Relaxed structures: Nb3WMo2

Films of Nb3WMo2 with (010) faces were cut to different thicknesses. Each has the bulk's composition, and bare surfaces. Indices refer to the conventional cell of the ordered crystal (Cm). On the tetragonal axes of the simpler crystal in which Nb and W aren't told apart, (010) is of the type {100}. The in-plane lattice was held at the bulk's, and all atoms relaxed.

Nb3WMo2 (Cm), relaxed in PBEsol:
{"group": "Cm", "cell": {"a": 10.15, "b": 3.19, "c": 6.39, "beta": 108.37}, "sites": [["Mo", "2a", 0.3346, 0, 0.1648], ["Mo", "2a", 0.336, 0, 0.6705], ["Nb", "2a", 0.1683, 0.5, 0.3319], ["Nb", "2a", 0.1701, 0.5, 0.8373], ["Nb", "2a", 0.4953, 0.5, 0.4979], ["W", "2a", 0.4956, 0.5, 0.9976]]}

The (010) surface of Nb3WMo2 (Cm), 4.8 Å film, relaxed in r2SCAN:
18
Lattice="10.2297 0.0038 0 -2.0238 6.1087 0 0 0 16.1892" pbc="T T F"
Nb 8.148 1.182 6.586
Nb 7.156 3.926 6.581
Nb 3.286 5.924 6.561
Mo 1.224 1.779 6.691
W 3.992 3.26 6.708
Mo -0.214 5.328 6.682
W 10.114 0.013 8.095
Nb 3.198 0.99 8.095
Mo 6.171 2.025 8.095
Nb -1.006 3.094 8.095
Nb 1.996 4.058 8.095
Mo 5.184 5.089 8.095
Mo 1.224 1.779 9.498
W 3.992 3.26 9.482
Mo -0.214 5.328 9.507
Nb 8.148 1.182 9.604
Nb 7.156 3.926 9.608
Nb 3.286 5.924 9.628

The (010) surface of Nb3WMo2 (Cm), 4.8 Å film, relaxed in PBEsol:
18
Lattice="10.1473 0.0001 0 -2.0097 6.066 0 0 0 16.1892" pbc="T T F"
Nb 8.078 1.16 6.593
Nb 7.097 3.91 6.59
Nb 3.245 5.89 6.576
Mo 1.203 1.764 6.702
W 3.967 3.223 6.712
Mo -0.193 5.289 6.698
W 10.016 0.002 8.095
Nb 3.194 0.991 8.095
Mo 6.113 2.014 8.095
Nb -0.997 3.067 8.095
Nb 1.971 4.023 8.095
Mo 5.144 5.058 8.095
Mo 1.203 1.764 9.487
W 3.967 3.223 9.478
Mo -0.193 5.289 9.491
Nb 8.078 1.16 9.596
Nb 7.097 3.91 9.599
Nb 3.245 5.89 9.614

The (010) surface of Nb3WMo2 (Cm), 6.4 Å film, relaxed in r2SCAN:
24
Lattice="10.2297 0.0038 0 -2.0238 6.1087 0 0 0 17.7838" pbc="T T F"
Nb 8.314 1.056 6.442
Nb 5.694 0.176 6.459
Nb 7.084 4.047 6.451
Mo 0.718 1.836 6.638
Mo -0.616 4.952 6.558
W 4.463 3.225 6.66
Nb 3.003 0.998 7.819
Nb 2.043 4.06 7.813
Mo 5.224 5.117 8.149
Mo 6.193 2.062 8.173
Nb 9.185 3.046 8.241
W 8.162 6.103 8.216
Nb 3.058 6.098 9.543
Mo 1.121 2.061 9.635
W 4.059 3.047 9.568
Mo 0.066 5.115 9.611
Nb 8.17 1.008 9.971
Nb 7.106 4.054 9.964
W 0.36 0.168 11.124
Mo 4.821 4.893 11.146
Mo 5.51 1.9 11.225
Nb 2.981 0.991 11.333
Nb -0.432 3.229 11.325
Nb 2.187 4.108 11.341

The (010) surface of Nb3WMo2 (Cm), 6.4 Å film, relaxed in PBEsol:
24
Lattice="10.1473 0.0001 0 -2.0097 6.066 0 0 0 17.7838" pbc="T T F"
Nb 5.64 0.172 6.477
Nb 8.241 1.047 6.46
Nb 7.042 4.024 6.466
Mo -0.584 4.92 6.586
Mo 0.702 1.834 6.653
W 4.426 3.19 6.668
Nb 2.981 0.989 7.824
Nb 2.02 4.03 7.818
Mo 6.145 2.042 8.182
Mo 5.176 5.078 8.159
W 8.084 6.052 8.228
Nb 9.099 3.019 8.253
Nb 3.02 6.052 9.531
Mo 1.108 2.045 9.624
W 4.016 3.019 9.556
Mo 0.067 5.075 9.602
Nb 8.098 0.997 9.966
Nb 7.05 4.022 9.96
W 0.357 0.157 11.116
Mo 4.771 4.867 11.131
Mo 5.495 1.887 11.198
Nb 2.973 0.991 11.318
Nb -0.438 3.205 11.306
Nb 2.162 4.08 11.323

The (010) surface of Nb3WMo2 (Cm), 8.0 Å film, relaxed in r2SCAN:
30
Lattice="10.2297 0.0038 0 -2.0238 6.1087 0 0 0 19.3784" pbc="T T F"
Nb 8.361 0.921 6.457
Nb 7.061 4.243 6.487
Nb 5.398 0.086 6.558
Mo -0.378 5.103 6.579
Mo 1.122 1.913 6.682
W 4.16 3.098 6.817
Nb 3.054 0.963 8.036
Mo 6.141 2.049 8.04
Nb -0.987 3.06 8.031
Nb 2.019 4.049 8.014
W 0.007 0.011 8.13
Mo 5.137 5.108 8.091
Nb 5.13 0.008 9.689
Nb 8.125 1.037 9.689
Mo 1.069 2.026 9.689
W 4.09 3.039 9.689
Nb 7.119 4.047 9.689
Mo -0.033 5.042 9.689
W 0.007 0.011 11.249
Nb 3.054 0.963 11.343
Mo 6.141 2.049 11.338
Nb -0.987 3.06 11.348
Mo 5.137 5.108 11.288
Nb 2.019 4.049 11.364
W 4.16 3.098 12.561
Mo 1.122 1.913 12.696
Nb 5.398 0.086 12.821
Mo -0.378 5.103 12.799
Nb 8.361 0.921 12.922
Nb 7.061 4.243 12.891

The (010) surface of Nb3WMo2 (Cm), 8.0 Å film, relaxed in PBEsol:
30
Lattice="10.1473 0.0001 0 -2.0097 6.066 0 0 0 19.3784" pbc="T T F"
Nb 8.234 0.909 6.492
Nb 7.004 4.18 6.511
Nb 5.335 0.1 6.573
Mo -0.288 4.985 6.636
Mo 1.039 1.99 6.722
W 4.185 3.059 6.799
Nb 3.025 0.981 8.026
Nb 1.996 4.033 8.02
W 0.016 0.008 8.119
Mo 6.1 2.029 8.065
Nb -0.998 3.03 8.058
Mo 5.095 5.062 8.102
Nb 5.071 0.002 9.689
Nb 8.082 1.007 9.689
Mo 1.058 2.024 9.689
W 4.056 3.007 9.689
Nb 7.067 4.028 9.689
Mo -0.03 5.026 9.689
W 0.016 0.008 11.26
Mo 6.1 2.029 11.314
Nb -0.998 3.03 11.321
Mo 5.095 5.062 11.276
Nb 3.025 0.981 11.353
Nb 1.996 4.033 11.358
W 4.185 3.059 12.58
Mo 1.039 1.99 12.657
Mo -0.288 4.985 12.742
Nb 5.335 0.1 12.805
Nb 8.234 0.909 12.886
Nb 7.004 4.18 12.868

The (010) surface of Nb3WMo2 (Cm), 9.6 Å film, relaxed in r2SCAN:
36
Lattice="10.2297 0.0038 0 -2.0238 6.1087 0 0 0 20.9731" pbc="T T F"
Nb 8.373 0.981 6.424
Nb 7.044 4.107 6.447
Nb 5.534 0.11 6.494
Mo -0.505 5.064 6.561
Mo 0.922 1.908 6.674
W 4.361 3.158 6.707
Nb 2.034 4.052 7.928
Nb 3.027 0.984 7.954
Mo 6.174 2.048 8.074
Nb -1.002 3.066 8.116
Mo 5.176 5.101 8.101
W 10.218 0.022 8.176
Nb 5.132 0.006 9.598
Mo 1.02 2.019 9.693
W 4.131 3.06 9.653
Nb 7.121 4.068 9.738
Mo -0.025 5.087 9.662
Nb 8.155 1.007 9.76
Nb 3.018 1.012 11.235
Nb 2.028 4.06 11.213
W 0.028 0.004 11.32
Mo 6.101 2.034 11.311
Mo 5.123 5.075 11.281
Nb -0.995 3.059 11.375
W 4.091 3.075 12.797
Nb 5.125 0.014 12.857
Mo 1.073 2.045 12.872
Mo 0.047 5.1 12.899
Nb 8.16 0.999 13.045
Nb 7.13 4.041 13.019
W 0.258 0.101 14.266
Mo 5.025 4.965 14.299
Mo 5.622 2.012 14.412
Nb 2.941 1.051 14.526
Nb -0.592 3.163 14.479
Nb 2.247 4.033 14.549

The (010) surface of Nb3WMo2 (Cm), 9.6 Å film, relaxed in PBEsol:
36
Lattice="10.1473 0.0001 0 -2.0097 6.066 0 0 0 20.9731" pbc="T T F"
Nb 5.48 0.117 6.521
Nb 8.273 0.98 6.456
Nb 7.003 4.075 6.473
Mo -0.46 5.014 6.599
Mo 0.909 1.905 6.701
W 4.321 3.127 6.726
Nb 2.01 4.025 7.941
Nb 3.01 0.98 7.967
Mo 6.126 2.029 8.101
Nb -1.006 3.038 8.137
Mo 5.13 5.067 8.124
W 10.132 0.009 8.186
Nb 5.087 0.002 9.603
Mo 1.013 2.005 9.688
W 4.093 3.037 9.656
Nb 7.065 4.036 9.741
Mo -0.025 5.049 9.663
Nb 8.094 0.998 9.76
Nb 2.997 1.003 11.232
Nb 2.015 4.031 11.213
W 0.024 0.004 11.317
Mo 6.054 2.016 11.31
Mo 5.082 5.038 11.285
Nb -0.992 3.035 11.37
Nb 5.072 0.005 12.836
Mo 1.061 2.033 12.849
W 4.053 3.042 12.787
Mo 0.048 5.062 12.872
Nb 8.089 0.992 13.032
Nb 7.078 4.013 13.006
W 0.252 0.094 14.247
Mo 4.978 4.938 14.272
Mo 5.618 1.981 14.374
Nb 2.934 1.042 14.5
Nb -0.599 3.15 14.452
Nb 2.194 4.013 14.517
